Relaxed structures: Cd3ZnTe4

In Cd3ZnTe4, every Te atom was replaced by S or Se. Each began in the structure of Cd3ZnTe4, and the atoms and the lattice relaxed within its symmetry.

Cd3ZnTe4 (P-4m2), relaxed in r2SCAN (our DFT code):
{"group": "P-4m2", "cell": {"a": 4.546, "c": 12.965}, "sites": [["Cd", "1a", 0, 0, 0], ["Cd", "2f", 0.5, 0.5, 0.2593], ["Te", "2g", 0, 0.5, 0.3895], ["Te", "2g", 0, 0.5, 0.8703], ["Zn", "1d", 0, 0, 0.5]]}

Cd3ZnTe4 (P-4m2), relaxed in MS1 (VASP):
{"group": "P-4m2", "cell": {"a": 4.528, "c": 12.999}, "sites": [["Cd", "1a", 0, 0, 0], ["Cd", "2f", 0.5, 0.5, 0.2589], ["Te", "2g", 0, 0.5, 0.389], ["Te", "2g", 0, 0.5, 0.8705], ["Zn", "1d", 0, 0, 0.5]]}

Cd3ZnTe4 (P-4m2), relaxed in BLYP (SIESTA):
{"group": "P-4m2", "cell": {"a": 4.727, "c": 13.406}, "sites": [["Cd", "1a", 0, 0, 0], ["Cd", "2f", 0.5, 0.5, 0.2581], ["Te", "2g", 0, 0.5, 0.3876], ["Te", "2g", 0, 0.5, 0.8709], ["Zn", "1d", 0, 0, 0.5]]}

Cd3ZnS4 (P-4m2), relaxed in r2SCAN (our DFT code):
{"group": "P-4m2", "cell": {"a": 4.049, "c": 11.624}, "sites": [["Cd", "1a", 0, 0, 0], ["Cd", "2f", 0.5, 0.5, 0.2623], ["S", "2g", 0, 0.5, 0.3937], ["S", "2g", 0, 0.5, 0.8689], ["Zn", "1d", 0, 0, 0.5]]}

Cd3ZnS4 (P-4m2), relaxed in BLYP (SIESTA):
{"group": "P-4m2", "cell": {"a": 4.191, "c": 11.973}, "sites": [["Cd", "1a", 0, 0, 0], ["Cd", "2f", 0.5, 0.5, 0.2609], ["S", "2g", 0, 0.5, 0.3917], ["S", "2g", 0, 0.5, 0.8695], ["Zn", "1d", 0, 0, 0.5]]}

Cd3ZnSe4 (P-4m2), relaxed in PBEsol (VASP):
{"group": "P-4m2", "cell": {"a": 4.212, "c": 12.031}, "sites": [["Cd", "1a", 0, 0, 0], ["Cd", "2f", 0.5, 0.5, 0.2609], ["Se", "2g", 0, 0.5, 0.3919], ["Se", "2g", 0, 0.5, 0.8696], ["Zn", "1d", 0, 0, 0.5]]}

Cd3ZnSe4 (P-4m2), relaxed in MS1 (VASP):
{"group": "P-4m2", "cell": {"a": 4.241, "c": 12.217}, "sites": [["Cd", "1a", 0, 0, 0], ["Cd", "2f", 0.5, 0.5, 0.2607], ["Se", "2g", 0, 0.5, 0.3916], ["Se", "2g", 0, 0.5, 0.8696], ["Zn", "1d", 0, 0, 0.5]]}

Cd3ZnSe4 (P-4m2), relaxed in BLYP (SIESTA):
{"group": "P-4m2", "cell": {"a": 4.395, "c": 12.509}, "sites": [["Cd", "1a", 0, 0, 0], ["Cd", "2f", 0.5, 0.5, 0.2599], ["Se", "2g", 0, 0.5, 0.3902], ["Se", "2g", 0, 0.5, 0.8701], ["Zn", "1d", 0, 0, 0.5]]}
